Crystal record: SrFe2Se4 (I4/m)

SrFe2Se4 was built from BaFe2Se4 (I4/m) by replacing Ba by Sr.

We optimised the atoms and lattice with plane-wave PBEsol in VASP, keeping the symmetry. We then ran the hybrid HSE06 (VASP) and v2-sregTM (VASP) on the result. For comparison we relaxed it with the machine-learned potential SevenNet-0.

Computing times, on virtual CPUs of a shared Intel Xeon server
Method | k-points | One run
PBEsol (VASP) | 8×8×8 | not given
v2-sregTM (VASP) | 8×8×8 | not given
r2SCAN (VASP) | 8×8×8 | not given
HSE06 (VASP) | 6×6×6 | not given
SevenNet-0 | n/a | under 1 s on 1 CPU
PBEsol+DMFT (w2dynamics) | 8×8×8 | 7.4 min on 8 CPUs
One run is the wall time to compute the 7-atom cell from scratch, at fixed geometry with those k-points, plus any analysis of its bands, orbitals and charges, which differs between methods. HSE06 (VASP) takes its exact exchange from every second k-point along each axis. DMFT's k-points and times are for primitive cells, which can have fewer atoms, and one run covers its bands and all the iterations of its loop.

HSE06 tends to make a metal's bands too wide and its moments too large, so a GGA is often nearer to measurement. v2-sregTM is a simplified and regularised form of Tao and Mo's meta-GGA. The density of states is a broadened average over interpolated bands, and can be 20% or more from the value at the Fermi level itself. The spins were started parallel, and another order may lie lower. The k-mesh alone can make changes of about 3% in the density of states, so its trend here is hardly resolved.

data_SrFe2Se4
_symmetry_space_group_name_H-M 'I4/m'
_symmetry_Int_Tables_number 87
_cell_length_a 7.562
_cell_length_b 7.562
_cell_length_c 5.186
_cell_angle_alpha 90
_cell_angle_beta 90
_cell_angle_gamma 90
loop_
_atom_site_label
_atom_site_fract_x
_atom_site_fract_y
_atom_site_fract_z
Fe1 0 0.5 0.25
Se1 0.2062 0.3751 0
Sr1 0 0 0

Property | Method and value
Formation energy (eV/atom) | PBEsol gives −0.659, SevenNet-0 gives −0.688
Spin moment per atom (μB) | PBEsol gives 0.15, HSE06 gives 0.86, v2-sregTM gives 0.58
Volume per atom (Å³) | PBEsol gives 21.18, SevenNet-0 gives 23.72
Bulk modulus (GPa) | SevenNet-0 gives 16
Density of states at E_F (states/eV per atom) | PBEsol gives 0.71, HSE06 gives 0.25, v2-sregTM gives 0.79

It has no band gap in PBEsol, and the states at the Fermi level are mainly Fe d and Se p. It has none in HSE06 either. Dynamical mean-field theory (PBEsol+DMFT in w2dynamics; U = 6.6 eV and J = 0.82 eV on Fe d; a static U of 3 eV on Se p) describes the paramagnet at 600 K. Such results depend on U and J, and some true Mott insulators stay metals. The paramagnet is a metal whose quasiparticles are damped, so its mass enhancement is rough. It has a mass enhancement of 2.2 and unscreened d moments of up to 1.0 μB.

At 0 K, SevenNet-0 finds it unstable, with imaginary vibration at the zone centre (down to 48i cm⁻¹).